Relaxed structures: HgZn4S2Te3

Biaxial strain was applied to HgZn4S2Te3 in the (0001) plane. Positive strain is tensile. Indices refer to the conventional cell of the ordered crystal (R3m). The atoms and the rest of the lattice relaxed, so that the only stress is the imposed one.

HgZn4S2Te3 (R3m), relaxed in PBEsol (VASP):
{"group": "R3m", "cell": {"a": 4.148, "c": 51.397}, "sites": [["Hg", "3a", 0, 0, 0.8975], ["S", "3a", 0, 0, 0.4469], ["S", "3a", 0, 0, 0.6533], ["Te", "3a", 0, 0, 0.0507], ["Te", "3a", 0, 0, 0.2572], ["Te", "3a", 0, 0, 0.8443], ["Zn", "3a", 0, 0, 0.1016], ["Zn", "3a", 0, 0, 0.3083], ["Zn", "3a", 0, 0, 0.4919], ["Zn", "3a", 0, 0, 0.6983]]}

HgZn4S2Te3 (R3m), relaxed in BEEF-vdW (VASP):
{"group": "R3m", "cell": {"a": 4.258, "c": 52.753}, "sites": [["Hg", "3a", 0, 0, 0.8975], ["S", "3a", 0, 0, 0.4471], ["S", "3a", 0, 0, 0.6537], ["Te", "3a", 0, 0, 0.0506], ["Te", "3a", 0, 0, 0.2573], ["Te", "3a", 0, 0, 0.844], ["Zn", "3a", 0, 0, 0.1013], ["Zn", "3a", 0, 0, 0.3082], ["Zn", "3a", 0, 0, 0.4918], ["Zn", "3a", 0, 0, 0.6985]]}

HgZn4S2Te3 (R3m), -1% biaxial strain in the (0001) plane, relaxed in r2SCAN (VASP):
{"group": "R3m", "cell": {"a": 4.137, "c": 52.05}, "sites": [["Hg", "3a", 0, 0, 0.1028], ["S", "3a", 0, 0, 0.3464], ["S", "3a", 0, 0, 0.5528], ["Te", "3a", 0, 0, 0.1557], ["Te", "3a", 0, 0, 0.7426], ["Te", "3a", 0, 0, 0.9492], ["Zn", "3a", 0, 0, 0.3018], ["Zn", "3a", 0, 0, 0.5082], ["Zn", "3a", 0, 0, 0.6919], ["Zn", "3a", 0, 0, 0.8986]]}

HgZn4S2Te3 (R3m), -1% biaxial strain in the (0001) plane, relaxed in PBEsol (VASP):
{"group": "R3m", "cell": {"a": 4.106, "c": 51.75}, "sites": [["Hg", "3a", 0, 0, 0.8972], ["S", "3a", 0, 0, 0.447], ["S", "3a", 0, 0, 0.6535], ["Te", "3a", 0, 0, 0.0509], ["Te", "3a", 0, 0, 0.2575], ["Te", "3a", 0, 0, 0.8444], ["Zn", "3a", 0, 0, 0.1015], ["Zn", "3a", 0, 0, 0.3083], ["Zn", "3a", 0, 0, 0.4916], ["Zn", "3a", 0, 0, 0.6981]]}

HgZn4S2Te3 (R3m), -1% biaxial strain in the (0001) plane, relaxed in BEEF-vdW (VASP):
{"group": "R3m", "cell": {"a": 4.215, "c": 53.093}, "sites": [["Hg", "3a", 0, 0, 0.1028], ["S", "3a", 0, 0, 0.3461], ["S", "3a", 0, 0, 0.5529], ["Te", "3a", 0, 0, 0.1559], ["Te", "3a", 0, 0, 0.7424], ["Te", "3a", 0, 0, 0.9492], ["Zn", "3a", 0, 0, 0.3017], ["Zn", "3a", 0, 0, 0.5085], ["Zn", "3a", 0, 0, 0.6917], ["Zn", "3a", 0, 0, 0.8988]]}

HgZn4S2Te3 (R3m), -0.5% biaxial strain in the (0001) plane, relaxed in r2SCAN (VASP):
{"group": "R3m", "cell": {"a": 4.158, "c": 51.878}, "sites": [["Hg", "3a", 0, 0, 0.8974], ["S", "3a", 0, 0, 0.4471], ["S", "3a", 0, 0, 0.6535], ["Te", "3a", 0, 0, 0.0507], ["Te", "3a", 0, 0, 0.2573], ["Te", "3a", 0, 0, 0.8442], ["Zn", "3a", 0, 0, 0.1014], ["Zn", "3a", 0, 0, 0.3081], ["Zn", "3a", 0, 0, 0.4919], ["Zn", "3a", 0, 0, 0.6983]]}

HgZn4S2Te3 (R3m), -0.5% biaxial strain in the (0001) plane, relaxed in PBEsol (VASP):
{"group": "R3m", "cell": {"a": 4.127, "c": 51.573}, "sites": [["Hg", "3a", 0, 0, 0.1026], ["S", "3a", 0, 0, 0.3466], ["S", "3a", 0, 0, 0.553], ["Te", "3a", 0, 0, 0.1556], ["Te", "3a", 0, 0, 0.7427], ["Te", "3a", 0, 0, 0.9492], ["Zn", "3a", 0, 0, 0.3018], ["Zn", "3a", 0, 0, 0.5082], ["Zn", "3a", 0, 0, 0.6917], ["Zn", "3a", 0, 0, 0.8984]]}

HgZn4S2Te3 (R3m), -0.5% biaxial strain in the (0001) plane, relaxed in BEEF-vdW (VASP):
{"group": "R3m", "cell": {"a": 4.236, "c": 52.921}, "sites": [["Hg", "3a", 0, 0, 0.1026], ["S", "3a", 0, 0, 0.3462], ["S", "3a", 0, 0, 0.5529], ["Te", "3a", 0, 0, 0.1559], ["Te", "3a", 0, 0, 0.7425], ["Te", "3a", 0, 0, 0.9493], ["Zn", "3a", 0, 0, 0.3016], ["Zn", "3a", 0, 0, 0.5084], ["Zn", "3a", 0, 0, 0.6917], ["Zn", "3a", 0, 0, 0.8988]]}

HgZn4S2Te3 (R3m), +0.5% biaxial strain in the (0001) plane, relaxed in r2SCAN (VASP):
{"group": "R3m", "cell": {"a": 4.2, "c": 51.551}, "sites": [["Hg", "3a", 0, 0, 0.1023], ["S", "3a", 0, 0, 0.3466], ["S", "3a", 0, 0, 0.553], ["Te", "3a", 0, 0, 0.1559], ["Te", "3a", 0, 0, 0.743], ["Te", "3a", 0, 0, 0.9495], ["Zn", "3a", 0, 0, 0.3016], ["Zn", "3a", 0, 0, 0.5079], ["Zn", "3a", 0, 0, 0.6919], ["Zn", "3a", 0, 0, 0.8985]]}

HgZn4S2Te3 (R3m), +0.5% biaxial strain in the (0001) plane, relaxed in PBEsol (VASP):
{"group": "R3m", "cell": {"a": 4.169, "c": 51.223}, "sites": [["Hg", "3a", 0, 0, 0.8977], ["S", "3a", 0, 0, 0.4469], ["S", "3a", 0, 0, 0.6532], ["Te", "3a", 0, 0, 0.0505], ["Te", "3a", 0, 0, 0.257], ["Te", "3a", 0, 0, 0.8442], ["Zn", "3a", 0, 0, 0.1017], ["Zn", "3a", 0, 0, 0.3083], ["Zn", "3a", 0, 0, 0.492], ["Zn", "3a", 0, 0, 0.6984]]}

HgZn4S2Te3 (R3m), +0.5% biaxial strain in the (0001) plane, relaxed in BEEF-vdW (VASP):
{"group": "R3m", "cell": {"a": 4.279, "c": 52.596}, "sites": [["Hg", "3a", 0, 0, 0.8977], ["S", "3a", 0, 0, 0.447], ["S", "3a", 0, 0, 0.6536], ["Te", "3a", 0, 0, 0.0505], ["Te", "3a", 0, 0, 0.2572], ["Te", "3a", 0, 0, 0.844], ["Zn", "3a", 0, 0, 0.1013], ["Zn", "3a", 0, 0, 0.3082], ["Zn", "3a", 0, 0, 0.4919], ["Zn", "3a", 0, 0, 0.6985]]}

HgZn4S2Te3 (R3m), +1% biaxial strain in the (0001) plane, relaxed in r2SCAN (VASP):
{"group": "R3m", "cell": {"a": 4.221, "c": 51.389}, "sites": [["Hg", "3a", 0, 0, 0.8979], ["S", "3a", 0, 0, 0.447], ["S", "3a", 0, 0, 0.6533], ["Te", "3a", 0, 0, 0.0504], ["Te", "3a", 0, 0, 0.2569], ["Te", "3a", 0, 0, 0.8441], ["Zn", "3a", 0, 0, 0.1016], ["Zn", "3a", 0, 0, 0.3081], ["Zn", "3a", 0, 0, 0.4922], ["Zn", "3a", 0, 0, 0.6985]]}

HgZn4S2Te3 (R3m), +1% biaxial strain in the (0001) plane, relaxed in PBEsol (VASP):
{"group": "R3m", "cell": {"a": 4.189, "c": 51.053}, "sites": [["Hg", "3a", 0, 0, 0.8979], ["S", "3a", 0, 0, 0.4469], ["S", "3a", 0, 0, 0.6531], ["Te", "3a", 0, 0, 0.0504], ["Te", "3a", 0, 0, 0.2569], ["Te", "3a", 0, 0, 0.8442], ["Zn", "3a", 0, 0, 0.1017], ["Zn", "3a", 0, 0, 0.3083], ["Zn", "3a", 0, 0, 0.4922], ["Zn", "3a", 0, 0, 0.6984]]}

HgZn4S2Te3 (R3m), +1% biaxial strain in the (0001) plane, relaxed in BEEF-vdW (VASP):
{"group": "R3m", "cell": {"a": 4.3, "c": 52.441}, "sites": [["Hg", "3a", 0, 0, 0.8978], ["S", "3a", 0, 0, 0.447], ["S", "3a", 0, 0, 0.6536], ["Te", "3a", 0, 0, 0.0504], ["Te", "3a", 0, 0, 0.2571], ["Te", "3a", 0, 0, 0.8439], ["Zn", "3a", 0, 0, 0.1014], ["Zn", "3a", 0, 0, 0.3082], ["Zn", "3a", 0, 0, 0.492], ["Zn", "3a", 0, 0, 0.6986]]}

HgZn4S2Te3 (R3m), +1% biaxial strain in the (0001) plane, other dimensions held, relaxed in r2SCAN (VASP):
{"group": "R3m", "cell": {"a": 4.221, "c": 51.72}, "sites": [["Hg", "3a", 0, 0, 0.8978], ["S", "3a", 0, 0, 0.4471], ["S", "3a", 0, 0, 0.6534], ["Te", "3a", 0, 0, 0.0504], ["Te", "3a", 0, 0, 0.257], ["Te", "3a", 0, 0, 0.8441], ["Zn", "3a", 0, 0, 0.1015], ["Zn", "3a", 0, 0, 0.3081], ["Zn", "3a", 0, 0, 0.4922], ["Zn", "3a", 0, 0, 0.6985]]}

HgZn4S2Te3 (R3m), +1% biaxial strain in the (0001) plane, other dimensions held, relaxed in PBEsol (VASP):
{"group": "R3m", "cell": {"a": 4.189, "c": 51.396}, "sites": [["Hg", "3a", 0, 0, 0.8978], ["S", "3a", 0, 0, 0.447], ["S", "3a", 0, 0, 0.6532], ["Te", "3a", 0, 0, 0.0505], ["Te", "3a", 0, 0, 0.2569], ["Te", "3a", 0, 0, 0.8442], ["Zn", "3a", 0, 0, 0.1016], ["Zn", "3a", 0, 0, 0.3082], ["Zn", "3a", 0, 0, 0.4921], ["Zn", "3a", 0, 0, 0.6984]]}

HgZn4S2Te3 (R3m), +1% biaxial strain in the (0001) plane, other dimensions held, relaxed in BEEF-vdW (VASP):
{"group": "R3m", "cell": {"a": 4.3, "c": 52.754}, "sites": [["Hg", "3a", 0, 0, 0.8977], ["S", "3a", 0, 0, 0.4471], ["S", "3a", 0, 0, 0.6537], ["Te", "3a", 0, 0, 0.0504], ["Te", "3a", 0, 0, 0.2571], ["Te", "3a", 0, 0, 0.844], ["Zn", "3a", 0, 0, 0.1013], ["Zn", "3a", 0, 0, 0.3082], ["Zn", "3a", 0, 0, 0.492], ["Zn", "3a", 0, 0, 0.6986]]}
